Ir2Ga2Sn (P-3m1)

This crystal was modelled from Rh2In2Sn (P-3m1) by replacing In by Ga, then replacing Rh by Ir.

The geometry is from PBEsol (420 eV cutoff) under symmetry constraints. Values from the hybrid HSE06, the machine-learned potential PET-OMat-S and r2SCAN follow a separate relaxation.

Computing times, on virtual CPUs of a shared AMD EPYC server
Method | k-points | One run
PBEsol | 10×10×7 | 23 s on 1 CPU
r2SCAN | 10×10×7 | 31 s on 1 CPU
HSE06 | 8×8×6 | 63 s on 4 CPUs
HSE12 | 8×8×6 | 67 s on 4 CPUs
PET-OMat-S | n/a | under 1 s on 1 CPU
One run is the wall time to compute the 5-atom cell from scratch, at fixed geometry with those k-points, plus any analysis of its bands, orbitals and charges, which differs between methods.

HSE06 tends to make a metal's bands too wide and its moments too large, so a GGA is often nearer to measurement. The density of states is a broadened average over interpolated bands, and can be 20% or more from the value at the Fermi level itself.

Formation energy (eV/atom): PBEsol gives −0.244, HSE06 gives −0.369, PET-OMat-S gives −0.260, r2SCAN gives −0.272
Volume per atom (Å³): PBEsol gives 17.15, HSE06 gives 17.13, PET-OMat-S gives 17.85, r2SCAN gives 17.22
Bulk modulus (GPa): PBEsol gives 162, HSE06 gives 173, PET-OMat-S gives 145, r2SCAN gives 168
Density of states at E_F (states/eV per atom): PBEsol gives 0.53, HSE06 gives 0.35, r2SCAN gives 0.46
Shear modulus (GPa): PBEsol gives 42, HSE06 gives 51, PET-OMat-S gives 37, r2SCAN gives 48
Debye temperature from elasticity (K): PBEsol gives 239, HSE06 gives 264, PET-OMat-S gives 226, r2SCAN gives 255
Highest phonon at Γ (cm⁻¹): PBEsol gives 234, HSE06 gives 230, PET-OMat-S gives 220, r2SCAN gives 230

It has no band gap in PBEsol. It has none in HSE06 or HSE12 either.

At 0 K, PBEsol finds no imaginary vibration at the zone centre.

The crystal is trigonal (P-3m1). Its primitive cell in POSCAR format:
Ir2Ga2Sn
1.0
4.39 0 0
-2.195 3.8019 0
0 0 5.1386
Ir Ga Sn
2 2 1
Direct
0.3333 0.6667 0.1572
0.6667 0.3333 0.8428
0.3333 0.6667 0.6374
0.6667 0.3333 0.3626
0 0 0